HfPtSn2S8 (C2/m)

HfPtSn2S8 was modelled from HfZrSn2S8 (C2/m; itself made from SnS2 by substitution) by replacing Zr by Pt.

How was it computed?
Our DFT code relaxed the cell in r2SCAN, with our DFT code's soft PAW datasets, plane waves to 500 eV, Gaussian smearing of 0.1 eV. That geometry also served for the hybrid HSE06 (our DFT code). A copy was also relaxed with PBEsol (our DFT code).

Computing times, on virtual CPUs of a shared AMD EPYC server
Method | k-points | One run
r2SCAN (our DFT code) | 5×5×5 | 1.7 min on 1 CPU
r2SCAN (GPAW) | 5×5×5 | not given
PBEsol (our DFT code) | 5×5×5 | 73 s on 1 CPU
mBEEF (VASP) | 5×5×5 | not given
r2SCAN+D3(BJ)-ATM+SOC (our DFT code) | 5×5×5 | 1.7 min on 2 CPUs
HSE06 (our DFT code) | 3×3×3 | 41 s on 2 CPUs
DD-r2SCANH (our DFT code) | 3×3×3 | 59 s on 2 CPUs
One run is the wall time to compute the 12-atom cell from scratch, at fixed geometry with those k-points, plus any analysis of its bands, orbitals and charges, which differs between methods. One run of DD-r2SCANH (our DFT code) leaves out the run for its permittivity.

Spin-orbit coupling is left out of the properties listed below, though the crystal holds Pt. The formation energy's elemental references include the S8 molecule.

Where are the atoms?
The crystal is monoclinic (C2/m). Its primitive cell in extended XYZ format, in Å:
12
Lattice="6.3414 -3.6946 0.0772 6.3414 3.6946 0.0772 -4.1532 0 5.7836" pbc="T T T"
S 2.308 0 1.589
S 5.215 -1.751 1.59
S 5.215 1.751 1.59
S 0.125 0 4.376
S 6.221 0 4.349
S 3.315 1.751 4.348
S 3.315 -1.751 4.348
S 8.404 0 1.562
Pt 4.265 0 2.969
Sn 3.171 1.847 0.039
Sn 3.171 -1.847 0.039
Hf 6.341 0 0.077

What is known of its stability?
At 0 K, PBEsol finds it unstable, with imaginary vibration at the zone centre (down to 68i cm⁻¹).

What does the calculation predict?
Band gap (eV): r2SCAN gives 0.91, HSE06 gives 1.60, PBEsol gives 0.66
Formation energy (eV/atom): r2SCAN gives −0.785, PBEsol gives −0.684
Volume per atom (Å³): r2SCAN gives 22.78, PBEsol gives 22.16
Bulk modulus (GPa): PBEsol gives 41
Harmonic-mean electron mass (m_e): r2SCAN gives 0.408
Harmonic-mean hole mass (m_e): r2SCAN gives 0.97

In r2SCAN the gap is indirect; the valence edge is mainly S p; the conduction edge is mainly S p and Pt d.